Relaxed structures: MnNb2S6

One point defect at a time was put into a sheet of MnNb2S6: S vacancy (site 1 of 3); S vacancy (site 2 of 3); Nb vacancy. The perfect cell has 27 atoms. Its lattice was held, and the atoms relaxed.

A sheet of MnNb2S6, spin-polarized, relaxed in PBEsol:
27
Lattice="1.758 -9.5541 0 7.7583 6.3663 0 0 0 16.6359" pbc="T T F"
S 2.488 -6.127 6.512
S 1.902 -2.943 6.512
S 1.316 0.242 6.512
S 7.728 -3.517 6.989
S 7.142 -0.332 6.989
S 6.556 2.853 6.989
S 5.346 -5.601 7.059
S 4.76 -2.417 7.059
S 4.174 0.768 7.059
Nb 3.995 -7.496 7.913
Nb 3.409 -4.311 7.913
Nb 2.823 -1.127 7.913
Mn 1.172 -6.369 8.318
Mn 0.586 -3.185 8.318
Mn 0 0 8.318
Nb 6.693 -2.061 8.722
Nb 6.107 1.124 8.722
Nb 5.521 4.308 8.722
S 2.96 -6.04 9.646
S 5.342 -3.956 9.577
S 2.374 -2.856 9.646
S 4.756 -0.771 9.577
S 1.788 0.329 9.646
S 4.17 2.414 9.577
S 8.2 -3.43 10.124
S 7.614 -0.245 10.124
S 7.028 2.94 10.124

A neutral S vacancy (site 1 of 3) in a sheet of MnNb2S6, 27-atom cell, spin-polarized, not the ground state, relaxed in PBEsol:
26
Lattice="1.758 -9.5541 0 7.7583 6.3663 0 0 0 16.6359" pbc="T T F"
S 2.484 -6.099 6.51
S 1.962 -2.932 6.498
S 1.321 0.213 6.51
S 5.386 -5.64 6.97
S 7.729 -3.619 7.008
S 4.811 -2.407 7.05
S 7.107 -0.235 7.008
S 4.197 0.817 6.971
Nb 3.96 -7.503 7.876
Nb 3.497 -4.322 7.903
Nb 2.9 -1.087 7.904
Mn 0.736 -3.164 8.313
Mn 8.883 0.181 8.306
Mn 7.779 6.181 8.306
Nb 6.718 -2.056 8.711
Nb 7.045 -5.141 8.798
Nb 5.927 0.943 8.798
S 2.963 -6.034 9.605
S 2.467 -2.839 9.634
S 1.792 0.322 9.605
S 4.1 2.401 9.565
S 5.314 -3.888 9.767
S 4.754 -0.844 9.767
S 6.944 2.925 9.855
S 8.214 -3.421 10.111
S 7.631 -0.249 10.111

A neutral S vacancy (site 2 of 3) in a sheet of MnNb2S6, 27-atom cell, spin-polarized, not the ground state, relaxed in PBEsol:
26
Lattice="1.758 -9.5541 0 7.7583 6.3663 0 0 0 16.6359" pbc="T T F"
S 1.943 -2.935 6.457
S 2.504 -6.157 6.551
S 1.321 0.275 6.551
S 5.324 -5.576 7.027
S 7.742 -3.466 6.961
S 7.173 -0.375 6.961
S 4.163 0.737 7.027
S 6.497 2.842 6.99
S 4.747 -2.419 7.101
Nb 3.379 -4.314 7.93
Nb 2.794 -1.136 7.93
Nb 4.048 -7.486 7.957
Mn 8.325 3.178 8.224
Mn 8.917 0.011 8.338
Mn 7.751 6.348 8.338
Nb 6.08 1.06 8.625
Nb 5.474 4.358 8.625
Nb 6.707 -2.058 8.746
S 5.335 -3.943 9.567
S 4.754 -0.786 9.567
S 2.971 -6.048 9.66
S 2.26 -2.877 9.652
S 1.796 0.34 9.66
S 4.438 2.463 9.739
S 8.192 -3.542 10.124
S 7.567 -0.144 10.124

A neutral Nb vacancy in a sheet of MnNb2S6, 27-atom cell, spin-polarized, not the ground state, relaxed in PBEsol:
26
Lattice="1.758 -9.5541 0 7.7583 6.3663 0 0 0 16.6359" pbc="T T F"
S 2.427 -6.145 6.493
S 1.839 -2.948 6.493
S 1.494 0.275 6.501
S 7.764 -3.51 6.846
S 7.173 -0.376 6.901
S 6.569 2.905 6.901
S 5.29 -5.719 6.966
S 4.666 -2.326 6.966
Nb 3.371 -4.319 7.793
Nb 3.913 -7.456 7.993
Nb 2.761 -1.194 7.993
Mn 0.003 0.001 8.227
Mn 8.866 -0.15 8.289
Mn 8.232 3.296 8.289
S 4.751 0.874 8.389
Nb 6.716 -2.045 8.53
Nb 5.548 4.302 8.53
S 5.352 -3.954 9.407
S 2.878 -5.964 9.597
S 2.324 -2.956 9.597
S 4.664 -0.788 9.622
S 4.078 2.397 9.622
S 1.706 0.314 9.665
S 8.187 -3.432 10.002
S 7.755 -0.525 10.109
S 7.06 3.251 10.109
